Crystal record: NiLiZn5 (P4/mmm)

This crystal was derived from NiAgZn5 (P4/mmm) by replacing Ag by Li.

Our DFT code relaxed the cell in r2SCAN, with our DFT code's soft PAW datasets, plane waves to 500 eV, Gaussian smearing of 0.1 eV. A copy was also relaxed with PBEsol (our DFT code) and the machine-learned potential MACE-MPA-0.

Computing times, on virtual CPUs of a shared AMD EPYC server
Method | k-points | One run
r2SCAN (our DFT code) | 9×9×6 | 38 s on 1 CPU
r2SCAN (VASP) | 9×9×6 | not given
PBEsol (our DFT code) | 9×9×6 | 22 s on 1 CPU
mBEEF (VASP) | 9×9×6 | not given
r2SCAN (our DFT code, second run) | 9×9×6 | 26 s on 1 CPU
HSE06 (our DFT code) | 7×7×5 | 66 s on 2 CPUs
MACE-MPA-0 | n/a | under 1 s on 1 CPU
PBEsol+DMFT (w2dynamics) | 10×10×8 | not given
One run is the wall time to compute the 7-atom cell from scratch, at fixed geometry with those k-points, plus any analysis of its bands, orbitals and charges, which differs between methods. DMFT's k-points and times are for primitive cells, which can have fewer atoms, and one run covers its bands and all the iterations of its loop.

A machine-learned potential finds that this structure, once disturbed, distorts and gains at least 46 meV per atom. The properties listed below are for a state with no moment on Ni. The density of states is a broadened average over interpolated bands, and can be 20% or more from the value at the Fermi level itself.

The crystal is tetragonal (P4/mmm). Its primitive cell in JSON:
{"lattice_angstrom": [[4.2, 0.0, 0.0], [0.0, 4.2, 0.0], [0.0, 0.0, 5.6156]], "species": ["Ni", "Zn", "Zn", "Zn", "Zn", "Zn", "Li"], "fractional": [[0.0, 0.0, 0.0], [0.0, 0.0, 0.5], [0.0, 0.5, 0.2227], [0.0, 0.5, 0.7773], [0.5, 0.0, 0.2227], [0.5, 0.0, 0.7773], [0.5, 0.5, 0.5]]}

At 0 K, PBEsol finds no imaginary vibration at the zone centre, though MACE-MPA-0 finds it unstable, with imaginary vibration in a supercell of 56 atoms (down to 87i cm⁻¹).

Formation energy (eV/atom): r2SCAN gives −0.080, PBEsol gives −0.077, MACE-MPA-0 gives −0.090
Volume per atom (Å³): r2SCAN gives 14.15, PBEsol gives 13.96, MACE-MPA-0 gives 14.75
Bulk modulus (GPa): PBEsol gives 86, MACE-MPA-0 gives 74
Density of states at E_F (states/eV per atom): r2SCAN gives 0.35, PBEsol gives 0.37

It has no band gap in r2SCAN. It has none in HSE06 either. Dynamical mean-field theory (PBEsol+DMFT in w2dynamics; U = 8.5 eV and J = 0.93 eV on Ni d) describes the paramagnet at 600 K. Such results depend on U and J. The paramagnet is a Fermi liquid. It has a mass enhancement of 1.1 and no large unscreened d moment.